Relaxed structures: Cs2ScCoBr6

One point defect at a time was put into Cs2ScCoBr6: Br vacancy; Cs vacancy; Cs interstitial. The perfect cell has 30 atoms. Its lattice was held, and the atoms relaxed.

Cs2ScCoBr6 (P-3m1), spin-polarized, relaxed in PBEsol (VASP):
{"group": "P-3m1", "cell": {"a": 7.582, "c": 6.059}, "sites": [["Br", "6i", 0.162, 0.3241, 0.2427], ["Co", "1a", 0, 0, 0], ["Cs", "2d", "1/3", "2/3", 0.7458], ["Sc", "1b", 0, 0, 0.5]]}

A neutral Br vacancy in Cs2ScCoBr6 (P-3m1), 30-atom cell, spin-polarized, relaxed in r2SCAN (VASP):
29
Lattice="7.7174 0 6.2042 -3.8587 6.6835 6.2042 -3.8587 -6.6835 6.2042" pbc="T T T"
Co 0 -0.109 0.292
Sc -0.004 -0.055 2.942
Br -1.816 1.171 4.483
Br 1.809 1.183 4.47
Br -0.007 -2.15 4.669
Co -0.017 -0.004 6.22
Cs 0.064 -4.464 7.742
Br 5.778 -1.202 7.717
Br -1.895 -1.101 7.708
Br 1.875 -1.058 7.689
Br -0.008 2.142 7.676
Cs -3.863 2.212 7.742
Cs 3.805 2.227 7.713
Br -1.925 5.475 7.729
Sc -0.004 -0.001 9.247
Cs 3.877 -2.177 10.832
Cs -0.018 4.473 10.847
Cs -3.856 -2.151 10.908
Br 0.013 -2.126 10.863
Br -1.846 1.078 10.852
Br 1.843 1.076 10.854
Br 3.852 4.52 10.871
Br 2.071 -5.577 11.029
Br -5.924 1.101 11.041
Co 0.011 0.002 12.474
Br 1.888 -1.077 14
Br -1.862 -1.046 13.992
Br 0.01 2.145 13.993
Sc 0.008 0.01 15.58

A neutral Br vacancy in Cs2ScCoBr6 (P-3m1), 30-atom cell, spin-polarized, relaxed in PBEsol (VASP):
29
Lattice="7.5816 0 6.0587 -3.7908 6.5658 6.0587 -3.7908 -6.5658 6.0587" pbc="T T T"
Co 0.004 -0.183 0.353
Sc 0.002 -0.07 2.804
Br -1.775 1.147 4.376
Br 1.778 1.164 4.363
Br -0.011 -2.105 4.553
Co -0.011 0.016 6.04
Br 5.658 -1.22 7.483
Br -1.862 -1.072 7.48
Br 1.849 -1.031 7.463
Br 0 2.125 7.453
Cs 3.707 2.201 7.548
Br -1.867 5.315 7.509
Cs 0.099 -4.362 7.6
Cs -3.784 2.183 7.556
Sc -0.003 0.011 9.015
Cs -3.785 -2.103 10.614
Br 0.014 -2.078 10.648
Cs 3.813 -2.12 10.554
Br -1.817 1.075 10.628
Br 1.808 1.065 10.635
Cs -0.025 4.394 10.563
Br 3.782 4.366 10.575
Br 2.036 -5.481 10.858
Br -5.879 1.082 10.934
Co 0.01 0.016 12.207
Br -1.85 -0.999 13.642
Br 1.877 -1.021 13.659
Br 0.019 2.122 13.67
Sc 0.002 -0.001 15.242

A neutral Cs vacancy in Cs2ScCoBr6 (P-3m1), 30-atom cell, spin-polarized, relaxed in r2SCAN (VASP):
{"group": "R3", "cell": {"a": 13.367, "c": 18.613}, "sites": [["Br", "9b", 0.0003, 0.172, 0.7492], ["Br", "9b", 0.0013, 0.1757, 0.4157], ["Br", "9b", 0.0041, 0.4949, 0.5847], ["Br", "9b", 0.1601, 0.4914, 0.7488], ["Br", "9b", 0.1603, 0.3365, 0.2515], ["Br", "9b", 0.1621, 0.3335, 0.5838], ["Co", "9b", 0.0012, 0.3338, 0.6667], ["Cs", "3a", 0, 0, 0.5814], ["Cs", "3a", 0, 0, 0.9174], ["Cs", "9b", 0.0041, 0.6701, 0.0834], ["Sc", "9b", 0.0011, 0.3343, 0.8337]]}

A neutral Cs vacancy in Cs2ScCoBr6 (P-3m1), 30-atom cell, spin-polarized, relaxed in PBEsol (VASP):
{"group": "R3", "cell": {"a": 13.132, "c": 18.176}, "sites": [["Br", "9b", 0.0005, 0.171, 0.4143], ["Br", "9b", 0.0014, 0.1748, 0.0802], ["Br", "9b", 0.0044, 0.4959, 0.253], ["Br", "9b", 0.1616, 0.4924, 0.4142], ["Br", "9b", 0.1616, 0.337, 0.9197], ["Br", "9b", 0.1634, 0.3334, 0.252], ["Co", "9b", 0.002, 0.3338, 0.3333], ["Cs", "3a", 0, 0, 0.2464], ["Cs", "3a", 0, 0, 0.5828], ["Cs", "9b", 0.004, 0.6701, 0.7515], ["Sc", "9b", 0.0007, 0.3339, 0.5003]]}

A neutral Cs interstitial in Cs2ScCoBr6 (P-3m1), 30-atom cell, spin-polarized, relaxed in r2SCAN (VASP):
31
Lattice="7.7174 0 6.2042 -3.8587 6.6835 6.2042 -3.8587 -6.6835 6.2042" pbc="T T T"
Co -0.191 0.179 0.913
Sc 0.077 -0.05 3.159
Br 0.558 -2.449 4.059
Br -1.92 0.658 4.839
Br 1.868 1.038 4.923
Cs -1.678 -3.717 6.19
Co -0.215 0.186 6.598
Cs -3.88 2.382 7.349
Br -1.726 6.287 7.481
Br 1.44 -1.289 7.656
Br 5.585 -1.115 7.744
Cs 3.808 2.156 7.756
Br -0.201 2.312 7.923
Br -2.218 -0.836 8.009
Br -4.242 -4.287 8.255
Cs 0.623 -4.798 8.718
Sc -0.195 0.074 9.387
Br -5.083 0.644 10.12
Cs 3.452 -2.005 10.398
Br 1.86 1.087 10.722
Br 4.183 4.318 10.666
Br -0.176 -2.165 10.862
Cs 0.184 4.442 10.934
Br 2.867 -5.61 11.099
Cs -3.756 -2.374 11.181
Br -1.789 1.113 11.195
Co 0.022 -0.041 12.512
Br 1.897 -1.317 13.53
Br 0.195 2.101 13.984
Br -1.765 -1.165 14.117
Sc 0.414 -0.213 15.384

A neutral Cs interstitial in Cs2ScCoBr6 (P-3m1), 30-atom cell, spin-polarized, relaxed in PBEsol (VASP):
31
Lattice="7.5816 0 6.0587 -3.7908 6.5658 6.0587 -3.7908 -6.5658 6.0587" pbc="T T T"
Co -0.184 0.195 0.895
Sc 0.077 -0.061 3.11
Br 0.61 -2.429 3.982
Br -1.907 0.676 4.73
Br 1.813 1.026 4.859
Cs -1.666 -3.648 6.021
Co -0.222 0.184 6.45
Cs -3.797 2.348 7.195
Br -1.697 6.193 7.306
Br 1.413 -1.286 7.455
Br 5.52 -1.12 7.584
Cs 3.749 2.108 7.603
Br -0.196 2.285 7.724
Br -2.197 -0.814 7.785
Br -4.167 -4.21 8.06
Cs 0.617 -4.707 8.497
Sc -0.192 0.067 9.169
Br -4.966 0.621 9.876
Cs 3.366 -1.961 10.14
Br 4.081 4.243 10.438
Br 1.828 1.071 10.523
Br -0.192 -2.15 10.633
Cs 0.225 4.37 10.668
Br 2.807 -5.482 10.841
Cs -3.706 -2.342 10.907
Br -1.776 1.094 10.954
Co 0.035 -0.047 12.195
Br 1.871 -1.335 13.198
Br 0.201 2.08 13.614
Br -1.743 -1.148 13.736
Sc 0.398 -0.199 15.003
